Relaxed structures: Cu3AgCd2Si2S4Te4

In Cu3AgCd2Si2S4Te4, every S atom was replaced by O or Se. Each began in the structure of Cu3AgCd2Si2S4Te4, and the atoms and the lattice relaxed within its symmetry.

Cu3AgCd2Si2S4Te4 (C2), relaxed in r2SCAN (VASP):
{"group": "C2", "cell": {"a": 8.388, "b": 11.126, "c": 8.261, "beta": 91.03}, "sites": [["Ag", "2a", 0, 0.2556, 0], ["Cd", "4c", 0.2448, 0.4594, 0.2505], ["Cu", "2a", 0, 0.7427, 0], ["Cu", "2b", 0, 0.2527, 0.5], ["Cu", "2b", 0, 0.7458, 0.5], ["S", "4c", 0.2303, 0.8518, 0.0391], ["S", "4c", 0.2496, 0.842, 0.4659], ["Si", "4c", 0.2432, 0.9599, 0.2555], ["Te", "4c", 0.0153, 0.1038, 0.262], ["Te", "4c", 0.0256, 0.6055, 0.7498]]}

Cu3AgCd2Si2O4Te4 (C2), relaxed in PBEsol (VASP):
{"group": "C2", "cell": {"a": 8.596, "b": 9.457, "c": 9.244, "beta": 106.57}, "sites": [["Ag", "2b", 0, 0.6098, 0.5], ["Cd", "4c", 0.1793, 0.0126, 0.8295], ["Cu", "2a", 0, 0.1891, 0], ["Cu", "2a", 0, 0.768, 0], ["Cu", "2b", 0, 0.3221, 0.5], ["O", "4c", 0.1632, 0.3159, 0.6758], ["O", "4c", 0.2144, 0.8744, 0.0271], ["Si", "4c", 0.2044, 0.4361, 0.8036], ["Te", "4c", 0.0406, 0.6043, 0.2255], ["Te", "4c", 0.1238, 0.1331, 0.2701]]}

Cu3AgCd2Si2Se4Te4 (C2), relaxed in PBEsol (VASP):
{"group": "C2", "cell": {"a": 8.477, "b": 11.401, "c": 8.389, "beta": 90.48}, "sites": [["Ag", "2a", 0, 0.2424, 0], ["Cd", "4c", 0.2462, 0.4676, 0.2521], ["Cu", "2a", 0, 0.7332, 0], ["Cu", "2b", 0, 0.2433, 0.5], ["Cu", "2b", 0, 0.7371, 0.5], ["Se", "4c", 0.2338, 0.8503, 0.0283], ["Se", "4c", 0.2497, 0.8406, 0.4739], ["Si", "4c", 0.2459, 0.968, 0.2543], ["Te", "4c", 0.0162, 0.1066, 0.2628], ["Te", "4c", 0.0224, 0.6097, 0.7493]]}

Cu3AgCd2Si2Se4Te4 (C2), held on the lattice of Cu3AgCd2Si2S4Te4, relaxed in r2SCAN (VASP):
{"group": "C2", "cell": {"a": 8.387, "b": 11.126, "c": 8.26, "beta": 91.04}, "sites": [["Ag", "2a", 0, 0.2505, 0], ["Cd", "4c", 0.2443, 0.4646, 0.2507], ["Cu", "2a", 0, 0.7284, 0], ["Cu", "2b", 0, 0.2442, 0.5], ["Cu", "2b", 0, 0.7391, 0.5], ["Se", "4c", 0.2293, 0.8507, 0.031], ["Se", "4c", 0.2491, 0.8407, 0.4732], ["Si", "4c", 0.2426, 0.969, 0.2555], ["Te", "4c", 0.0133, 0.107, 0.2612], ["Te", "4c", 0.0243, 0.6076, 0.7476]]}

Cu3AgCd2Si2Se4Te4 (C2), held on the lattice of Cu3AgCd2Si2S4Te4, relaxed in PBEsol (VASP):
{"group": "C2", "cell": {"a": 8.297, "b": 11.074, "c": 8.174, "beta": 91.0}, "sites": [["Ag", "2a", 0, 0.2508, 0], ["Cd", "4c", 0.2441, 0.4643, 0.2508], ["Cu", "2a", 0, 0.7284, 0], ["Cu", "2b", 0, 0.2453, 0.5], ["Cu", "2b", 0, 0.7391, 0.5], ["Se", "4c", 0.2296, 0.8492, 0.0288], ["Se", "4c", 0.2486, 0.8394, 0.4751], ["Si", "4c", 0.2421, 0.9693, 0.2555], ["Te", "4c", 0.0113, 0.1085, 0.2608], ["Te", "4c", 0.0228, 0.6083, 0.7473]]}
